Relaxed structures: YIrBi

One point defect at a time was put into YIrBi: Ir vacancy (next to 3 Bi and 6 Y); Bi vacancy; Y interstitial. The perfect cell has 27 atoms. Its lattice was held, and the atoms relaxed.

YIrBi (P31m), relaxed in r2SCAN:
{"group": "P31m", "cell": {"a": 7.613, "c": 4.016}, "sites": [["Bi", "3c", 0, 0.7329, 0.4999], ["Ir", "1a", 0, 0, 0.9998], ["Ir", "2b", "1/3", "2/3", 0.5002], ["Y", "3c", 0, 0.3981, 0]]}

YIrBi (P31m), relaxed in PBEsol:
{"group": "P31m", "cell": {"a": 7.569, "c": 3.965}, "sites": [["Bi", "3c", 0, 0.2662, 0.5002], ["Ir", "1a", 0, 0, 0.0004], ["Ir", "2b", "1/3", "2/3", 0.4996], ["Y", "3c", 0, 0.6008, 0]]}

YIrBi (P31m), relaxed in r2SCAN+D3(BJ):
{"group": "P31m", "cell": {"a": 7.579, "c": 3.986}, "sites": [["Bi", "3c", 0, 0.7328, 0.5001], ["Ir", "1a", 0, 0, 0.0001], ["Ir", "2b", "1/3", "2/3", 0.4998], ["Y", "3c", 0, 0.3984, 0.0001]]}

A neutral Ir vacancy (next to 3 Bi and 6 Y) in YIrBi (P31m), 27-atom cell, relaxed in r2SCAN:
{"group": "R3", "cell": {"a": 13.186, "c": 12.049}, "sites": [["Bi", "9b", 0.0791, 0.8465, 0.1676], ["Bi", "9b", 0.0881, 0.8442, 0.4991], ["Bi", "9b", 0.0884, 0.8451, 0.8328], ["Ir", "3a", 0, 0, 0.4996], ["Ir", "3a", 0, 0, 0.8353], ["Ir", "9b", 0.0004, 0.6686, 0.6664], ["Ir", "9b", 0.0026, 0.3286, 0.1672], ["Y", "9b", 0.196, 0.4584, 0.0086], ["Y", "9b", 0.1965, 0.4615, 0.66], ["Y", "9b", 0.1994, 0.4635, 0.3311]]}

A neutral Ir vacancy (next to 3 Bi and 6 Y) in YIrBi (P31m), 27-atom cell, relaxed in PBEsol:
{"group": "R3", "cell": {"a": 13.11, "c": 11.895}, "sites": [["Bi", "9b", 0.0784, 0.8469, 0.1676], ["Bi", "9b", 0.0873, 0.8433, 0.4994], ["Bi", "9b", 0.0882, 0.8442, 0.8325], ["Ir", "3a", 0, 0, 0.5008], ["Ir", "3a", 0, 0, 0.8337], ["Ir", "9b", 0.0003, 0.6678, 0.6664], ["Ir", "9b", 0.0026, 0.3291, 0.1672], ["Y", "9b", 0.1954, 0.4589, 0.0088], ["Y", "9b", 0.1962, 0.4622, 0.6596], ["Y", "9b", 0.1988, 0.4635, 0.3314]]}

A neutral Ir vacancy (next to 3 Bi and 6 Y) in YIrBi (P31m), 27-atom cell, relaxed in r2SCAN+D3(BJ):
{"group": "R3", "cell": {"a": 13.127, "c": 11.959}, "sites": [["Bi", "9b", 0.079, 0.8471, 0.1675], ["Bi", "9b", 0.0881, 0.8443, 0.4993], ["Bi", "9b", 0.0885, 0.845, 0.8327], ["Ir", "3a", 0, 0, 0.5001], ["Ir", "3a", 0, 0, 0.8345], ["Ir", "9b", 0.0002, 0.6682, 0.6664], ["Ir", "9b", 0.0025, 0.3287, 0.1671], ["Y", "9b", 0.1964, 0.4592, 0.0083], ["Y", "9b", 0.1969, 0.4624, 0.6603], ["Y", "9b", 0.1991, 0.4632, 0.3313]]}

A neutral Bi vacancy in YIrBi (P31m), 27-atom cell, relaxed in r2SCAN (doubtful: the result may have an error that comes from the set-up or the analysis):
26
Lattice="7.613 0 4.0162 -3.8065 6.593 4.0162 -3.8065 -6.593 4.0162" pbc="T T T"
Y 3.149 0 3.858
Y -1.58 -2.637 4.022
Ir -0.063 0 4.013
Y -1.58 2.637 4.022
Bi 5.559 0 5.945
Ir -0.12 -4.293 6.015
Ir 3.813 -2.234 5.96
Bi 1.051 -1.739 5.97
Bi 1.051 1.739 5.97
Ir 3.813 2.234 5.96
Ir -0.12 4.293 6.015
Bi -2.858 -4.821 6.071
Ir -3.815 -2.192 6.085
Bi -2.019 0 6.104
Ir -3.815 2.192 6.085
Bi -2.858 4.821 6.071
Y 2.25 -4.002 7.949
Y 2.25 4.002 7.949
Ir 0.209 0 8.006
Y -1.51 -2.539 8.114
Ir -7.484 0 8.071
Y 3.096 0 8.057
Y -1.51 2.539 8.114
Y -4.472 0 8.158
Bi 0.988 -1.712 10.056
Bi 0.988 1.712 10.056

A neutral Bi vacancy in YIrBi (P31m), 27-atom cell, relaxed in PBEsol (doubtful: the result may have an error that comes from the set-up or the analysis):
26
Lattice="7.5688 0 3.9649 -3.7844 6.5548 3.9649 -3.7844 -6.5548 3.9649" pbc="T T T"
Y 3.142 0 3.811
Y -1.571 -2.627 3.976
Ir -0.067 0 3.96
Y -1.571 2.627 3.976
Ir -0.104 -4.279 5.934
Ir 3.789 -2.215 5.887
Bi 1.038 -1.72 5.896
Bi 5.539 0 5.874
Bi 1.038 1.72 5.896
Ir 3.789 2.215 5.887
Ir -0.104 4.279 5.934
Bi -2.839 -4.799 5.988
Ir -3.791 -2.176 6.013
Bi -1.997 0 6.024
Ir -3.791 2.176 6.013
Bi -2.839 4.799 5.988
Y 2.23 -3.973 7.845
Y 2.23 3.973 7.845
Ir 0.172 0 7.918
Y -1.503 -2.535 8.007
Ir -7.473 0 7.953
Y 3.081 0 7.95
Y -1.503 2.535 8.007
Y -4.434 0 8.051
Bi 0.992 -1.706 9.929
Bi 0.992 1.706 9.929

A neutral Bi vacancy in YIrBi (P31m), 27-atom cell, relaxed in r2SCAN+D3(BJ) (doubtful: the result may have an error that comes from the set-up or the analysis):
26
Lattice="7.5787 0 3.9862 -3.7894 6.5634 3.9862 -3.7894 -6.5634 3.9862" pbc="T T T"
Y 3.138 0 3.833
Y -1.573 -2.628 3.992
Ir -0.063 0 3.983
Y -1.573 2.628 3.992
Ir 3.795 -2.22 5.919
Bi 1.043 -1.731 5.928
Bi 5.539 0 5.901
Bi 1.043 1.731 5.928
Ir 3.795 2.22 5.919
Bi -2.841 -4.8 6.024
Ir -0.108 -4.283 5.969
Ir -3.798 -2.183 6.038
Ir -3.798 2.183 6.038
Ir -0.108 4.283 5.969
Bi -2.841 4.8 6.024
Bi -2.01 0 6.056
Y 2.237 -3.986 7.887
Y 2.237 3.986 7.887
Ir -7.458 0 8.005
Ir 0.191 0 7.951
Y 3.083 0 7.992
Y -1.509 -2.527 8.057
Y -4.442 0 8.099
Y -1.509 2.527 8.057
Bi 0.986 -1.707 9.98
Bi 0.986 1.707 9.98

A neutral Y interstitial in YIrBi (P31m), 27-atom cell, relaxed in r2SCAN:
28
Lattice="7.613 0 4.0162 -3.8065 6.593 4.0162 -3.8065 -6.593 4.0162" pbc="T T T"
Bi 1.1 1.61 2.179
Y -1.812 -2.418 3.933
Y 2.93 -0.381 4.024
Ir -0.156 -0.15 4.029
Y -1.563 2.466 3.995
Ir -3.656 6.52 4.081
Bi 0.156 -4.454 4.646
Bi 5.58 -0.017 5.865
Bi 1.172 1.613 5.881
Ir -3.784 2.089 5.928
Ir 3.793 -2.277 5.998
Ir 3.898 2.143 6.028
Ir 0.21 4.441 5.958
Ir -3.69 -2.335 6.099
Bi 1.004 -1.834 6.094
Bi -2 -0.011 6.137
Bi -2.834 4.686 6.068
Ir 0.143 -4.64 7.29
Y -0.936 2.7 7.825
Y -4.638 -0.507 7.975
Ir 0.139 0.028 8.037
Y 3.101 0.014 8.037
Y 2.41 3.836 8.031
Y -1.514 -2.586 8.103
Y 2.578 -3.885 8.214
Bi 0.945 -1.806 10.022
Bi 1.077 1.659 10.095
Y -1.872 0.09 10.154

A neutral Y interstitial in YIrBi (P31m), 27-atom cell, relaxed in PBEsol:
28
Lattice="7.5688 0 3.9649 -3.7844 6.5548 3.9649 -3.7844 -6.5548 3.9649" pbc="T T T"
Bi 1.123 1.597 2.153
Y -1.803 -2.406 3.886
Y -1.525 2.47 3.944
Y 2.913 -0.395 3.982
Ir -0.146 -0.152 3.976
Ir -3.643 6.486 4.027
Bi 0.151 -4.431 4.569
Bi 5.558 -0.012 5.793
Bi 1.165 1.601 5.798
Ir -3.759 2.079 5.804
Ir 3.771 -2.265 5.925
Ir 0.205 4.413 5.881
Ir -3.67 -2.314 6.021
Bi 0.977 -1.844 6.026
Ir 3.874 2.123 5.989
Bi -2.819 4.659 5.99
Bi -1.983 0 6.058
Ir 0.137 -4.608 7.23
Y -0.932 2.689 7.73
Y -4.612 -0.502 7.869
Ir 0.124 0.033 7.932
Y 3.08 -0.018 7.928
Y 2.371 3.829 7.925
Y -1.516 -2.554 7.999
Y 2.578 -3.867 8.106
Bi 0.936 -1.798 9.89
Y -1.868 0.1 10.023
Bi 1.081 1.644 9.966

A neutral Y interstitial in YIrBi (P31m), 27-atom cell, relaxed in r2SCAN+D3(BJ):
28
Lattice="7.5787 0 3.9862 -3.7894 6.5634 3.9862 -3.7894 -6.5634 3.9862" pbc="T T T"
Bi 1.105 1.605 2.165
Y -1.8 -2.414 3.904
Y 2.916 -0.384 3.997
Ir -0.15 -0.153 3.999
Y -1.541 2.464 3.968
Ir -3.641 6.495 4.052
Bi 0.16 -4.432 4.606
Bi 5.555 -0.017 5.824
Bi 1.169 1.604 5.836
Ir -3.769 2.08 5.869
Ir 0.205 4.421 5.907
Ir 3.775 -2.269 5.955
Ir 3.88 2.132 6.001
Bi -2.82 4.664 6.02
Ir -3.675 -2.322 6.055
Bi 0.995 -1.835 6.051
Bi -1.991 -0.01 6.091
Ir 0.137 -4.618 7.243
Y -0.934 2.689 7.762
Y -4.618 -0.493 7.913
Y -1.507 -2.569 8.042
Ir 0.136 0.024 7.975
Y 3.087 -0.003 7.977
Y 2.387 3.826 7.97
Y 2.568 -3.871 8.153
Bi 0.941 -1.8 9.95
Bi 1.072 1.652 10.017
Y -1.867 0.094 10.075
